Trigonal NbCrSi3C5 from first principles

This crystal was built from NbWSi3C5 (P3m1; itself made from SiC by substitution) by replacing W by Cr.

We optimised the atoms and lattice with plane-wave PBEsol in VASP, keeping the symmetry. For comparison we relaxed it with the machine-learned potential SevenNet-l3i5 and r2SCAN (VASP).

Computing times, on virtual CPUs of a shared Intel Xeon server
Method | k-points | One run
PBEsol (VASP) | 12×12×3 | 4.3 min on 2 CPUs
r2SCAN (VASP) | 12×12×3 | 4.5 min on 8 CPUs
SevenNet-l3i5 | n/a | 1 s on 1 CPU
One run is the wall time to compute the 10-atom cell from scratch, at fixed geometry with those k-points, plus any analysis of its bands, orbitals and charges, which differs between methods.

The formation energy's elemental references include diamond-cubic C. Bulk NbCrSi3C5 was computed with parallel spins. At its relaxed geometry under PBEsol, one antiparallel start ends about 65 meV per magnetic atom higher, and no other order was tried.

Formation energy (eV/atom): PBEsol gives 0.047, SevenNet-l3i5 gives −0.004
Spin moment per atom (μB): PBEsol gives 0.14, r2SCAN gives 0.19
Volume per atom (Å³): PBEsol gives 11.07, SevenNet-l3i5 gives 11.32, r2SCAN gives 11.30
Bulk modulus (GPa): SevenNet-l3i5 gives 178

It has no band gap in PBEsol, and the states at the Fermi level are mainly Cr d and Nb d.

At 0 K, SevenNet-l3i5 finds no imaginary vibration in a supercell of 40 atoms. In PBEsol it is unstable against its elements.

data_NbCrSi3C5
_symmetry_space_group_name_H-M 'P3m1'
_symmetry_Int_Tables_number 156
_cell_length_a 3.114
_cell_length_b 3.114
_cell_length_c 13.178
_cell_angle_alpha 90
_cell_angle_beta 90
_cell_angle_gamma 120
loop_
_atom_site_label
_atom_site_fract_x
_atom_site_fract_y
_atom_site_fract_z
C1 0 0 0.0422
C2 0.6667 0.3333 0.6607
C3 0.3333 0.6667 0.8522
C4 0 0 0.4682
C5 0.3333 0.6667 0.2324
Si1 0 0 0.1875
Si2 0.3333 0.6667 0.9964
Si3 0.6667 0.3333 0.8053
Nb1 0.3333 0.6667 0.395
Cr1 0 0 0.6099